Relaxed structures: Ge4S2SeTe

Biaxial strain was applied to Ge4S2SeTe in the (001) plane. Positive strain is tensile. Indices refer to the conventional cell of the ordered crystal (Pm). The atoms and the rest of the lattice relaxed, so that the only stress is the imposed one.

Ge4S2SeTe (Pm), -1% biaxial strain in the (001) plane, relaxed in rev-vdW-DF2 (Quantum ESPRESSO) (doubtful):
{"group": "Pm", "cell": {"a": 4.434, "b": 3.81, "c": 11.053, "beta": 90.28}, "sites": [["Ge", "1a", 0.1909, 0, 0.3583], ["Ge", "1a", 0.8487, 0, 0.8759], ["Ge", "1b", 0.3851, 0.5, 0.6301], ["Ge", "1b", 0.5996, 0.5, 0.1137], ["S", "1a", 0.2464, 0, 0.1419], ["S", "1a", 0.7393, 0, 0.6607], ["Se", "1b", 0.2359, 0.5, 0.8569], ["Te", "1b", 0.7541, 0.5, 0.3625]]}

Ge4S2SeTe (Pm), +1% biaxial strain in the (001) plane, relaxed in rev-vdW-DF2 (Quantum ESPRESSO) (doubtful):
{"group": "Pm", "cell": {"a": 4.523, "b": 3.887, "c": 10.935, "beta": 90.23}, "sites": [["Ge", "1a", 0.1874, 0, 0.361], ["Ge", "1a", 0.8521, 0, 0.8768], ["Ge", "1b", 0.3886, 0.5, 0.6296], ["Ge", "1b", 0.5957, 0.5, 0.1116], ["S", "1a", 0.255, 0, 0.1429], ["S", "1a", 0.7313, 0, 0.6608], ["Se", "1b", 0.2277, 0.5, 0.8568], ["Te", "1b", 0.7621, 0.5, 0.3605]]}

Ge4S2SeTe (Pm), +2% biaxial strain in the (001) plane, relaxed in rev-vdW-DF2 (Quantum ESPRESSO) (doubtful):
{"group": "Pm", "cell": {"a": 4.568, "b": 3.926, "c": 10.865, "beta": 90.17}, "sites": [["Ge", "1a", 0.1849, 0, 0.3623], ["Ge", "1a", 0.8544, 0, 0.8775], ["Ge", "1b", 0.3914, 0.5, 0.6292], ["Ge", "1b", 0.593, 0.5, 0.1103], ["S", "1a", 0.2586, 0, 0.1433], ["S", "1a", 0.7283, 0, 0.6611], ["Se", "1b", 0.2242, 0.5, 0.8568], ["Te", "1b", 0.7654, 0.5, 0.3596]]}

Ge4S2SeTe (Pm), +2% biaxial strain in the (001) plane, other dimensions held, relaxed in rev-vdW-DF2 (Quantum ESPRESSO) (doubtful):
{"group": "Pm", "cell": {"a": 4.568, "b": 3.926, "c": 10.992, "beta": 90.26}, "sites": [["Ge", "1a", 0.1853, 0, 0.3598], ["Ge", "1a", 0.8544, 0, 0.8758], ["Ge", "1b", 0.3897, 0.5, 0.6312], ["Ge", "1b", 0.5944, 0.5, 0.1127], ["S", "1a", 0.2584, 0, 0.1432], ["S", "1a", 0.7278, 0, 0.6617], ["Se", "1b", 0.2253, 0.5, 0.8562], ["Te", "1b", 0.7647, 0.5, 0.3594]]}
